Relaxed structures: BaCu2S2

A uniaxial stress strained BaCu2S2 along [110]. Positive strain is tensile. Indices refer to the conventional cell of the ordered crystal (I4/mmm). The atoms and the rest of the lattice relaxed, so that the only stress is the imposed one.

BaCu2S2 (I4/mmm), relaxed in vdW-DF-cx (SIESTA):
{"group": "I4/mmm", "cell": {"a": 3.884, "c": 12.467}, "sites": [["Ba", "2a", 0, 0, 0], ["Cu", "4d", 0, 0.5, 0.25], ["S", "4e", 0, 0, 0.363]]}

BaCu2S2 (I4/mmm), -1.5% uniaxial strain along [110], relaxed in r2SCAN (VASP):
{"group": "Fmmm", "cell": {"a": 5.416, "b": 5.541, "c": 12.676}, "sites": [["Ba", "4a", 0, 0, 0], ["Cu", "8f", 0.25, 0.25, 0.25], ["S", "8i", 0, 0, 0.3601]]}

BaCu2S2 (I4/mmm), -1.5% uniaxial strain along [110], relaxed in PBEsol (GPAW):
{"group": "Fmmm", "cell": {"a": 5.375, "b": 5.493, "c": 12.492}, "sites": [["Ba", "4a", 0, 0, 0], ["Cu", "8f", 0.25, 0.25, 0.25], ["S", "8i", 0, 0, 0.3613]]}

BaCu2S2 (I4/mmm), -1.5% uniaxial strain along [110], relaxed in vdW-DF-cx (SIESTA):
{"group": "Fmmm", "cell": {"a": 5.411, "b": 5.523, "c": 12.519}, "sites": [["Ba", "4a", 0, 0, 0], ["Cu", "8f", 0.25, 0.25, 0.25], ["S", "8i", 0, 0, 0.3632]]}

BaCu2S2 (I4/mmm), -0.75% uniaxial strain along [110], relaxed in r2SCAN (VASP):
{"group": "Fmmm", "cell": {"a": 5.458, "b": 5.519, "c": 12.653}, "sites": [["Ba", "4a", 0, 0, 0], ["Cu", "8f", 0.25, 0.25, 0.25], ["S", "8i", 0, 0, 0.3601]]}

BaCu2S2 (I4/mmm), -0.75% uniaxial strain along [110], relaxed in PBEsol (GPAW):
{"group": "Fmmm", "cell": {"a": 5.416, "b": 5.475, "c": 12.467}, "sites": [["Ba", "4a", 0, 0, 0], ["Cu", "8f", 0.25, 0.25, 0.25], ["S", "8i", 0, 0, 0.3612]]}

BaCu2S2 (I4/mmm), -0.75% uniaxial strain along [110], relaxed in vdW-DF-cx (SIESTA):
{"group": "Fmmm", "cell": {"a": 5.452, "b": 5.507, "c": 12.493}, "sites": [["Ba", "4a", 0, 0, 0], ["Cu", "8f", 0.25, 0.25, 0.25], ["S", "8i", 0, 0, 0.3631]]}

BaCu2S2 (I4/mmm), +0.75% uniaxial strain along [110], relaxed in r2SCAN (VASP):
{"group": "Fmmm", "cell": {"a": 5.478, "b": 5.54, "c": 12.615}, "sites": [["Ba", "4a", 0, 0, 0], ["Cu", "8f", 0.25, 0.25, 0.25], ["S", "8i", 0, 0, 0.3599]]}

BaCu2S2 (I4/mmm), +0.75% uniaxial strain along [110], relaxed in PBEsol (GPAW):
{"group": "Fmmm", "cell": {"a": 5.439, "b": 5.498, "c": 12.421}, "sites": [["Ba", "4a", 0, 0, 0], ["Cu", "8f", 0.25, 0.25, 0.25], ["S", "8i", 0, 0, 0.361]]}

BaCu2S2 (I4/mmm), +0.75% uniaxial strain along [110], relaxed in vdW-DF-cx (SIESTA):
{"group": "Fmmm", "cell": {"a": 5.478, "b": 5.534, "c": 12.442}, "sites": [["Ba", "4a", 0, 0, 0], ["Cu", "8f", 0.25, 0.25, 0.25], ["S", "8i", 0, 0, 0.3628]]}

BaCu2S2 (I4/mmm), +1.5% uniaxial strain along [110], relaxed in r2SCAN (VASP):
{"group": "Fmmm", "cell": {"a": 5.458, "b": 5.581, "c": 12.598}, "sites": [["Ba", "4a", 0, 0, 0], ["Cu", "8f", 0.25, 0.25, 0.25], ["S", "8i", 0, 0, 0.3597]]}

BaCu2S2 (I4/mmm), +1.5% uniaxial strain along [110], relaxed in PBEsol (GPAW):
{"group": "Fmmm", "cell": {"a": 5.422, "b": 5.539, "c": 12.399}, "sites": [["Ba", "4a", 0, 0, 0], ["Cu", "8f", 0.25, 0.25, 0.25], ["S", "8i", 0, 0, 0.3608]]}

BaCu2S2 (I4/mmm), +1.5% uniaxial strain along [110], relaxed in vdW-DF-cx (SIESTA):
{"group": "Fmmm", "cell": {"a": 5.464, "b": 5.575, "c": 12.418}, "sites": [["Ba", "4a", 0, 0, 0], ["Cu", "8f", 0.25, 0.25, 0.25], ["S", "8i", 0, 0, 0.3627]]}

BaCu2S2 (I4/mmm), +1.5% uniaxial strain along [110], other dimensions held, relaxed in r2SCAN (VASP):
{"group": "Fmmm", "cell": {"a": 5.499, "b": 5.581, "c": 12.635}, "sites": [["Ba", "4a", 0, 0, 0], ["Cu", "8f", 0.25, 0.25, 0.25], ["S", "8i", 0, 0, 0.3594]]}

BaCu2S2 (I4/mmm), +1.5% uniaxial strain along [110], other dimensions held, relaxed in PBEsol (GPAW):
{"group": "Fmmm", "cell": {"a": 5.457, "b": 5.539, "c": 12.443}, "sites": [["Ba", "4a", 0, 0, 0], ["Cu", "8f", 0.25, 0.25, 0.25], ["S", "8i", 0, 0, 0.3605]]}

BaCu2S2 (I4/mmm), +1.5% uniaxial strain along [110], other dimensions held, relaxed in vdW-DF-cx (SIESTA):
{"group": "Fmmm", "cell": {"a": 5.493, "b": 5.575, "c": 12.468}, "sites": [["Ba", "4a", 0, 0, 0], ["Cu", "8f", 0.25, 0.25, 0.25], ["S", "8i", 0, 0, 0.3624]]}
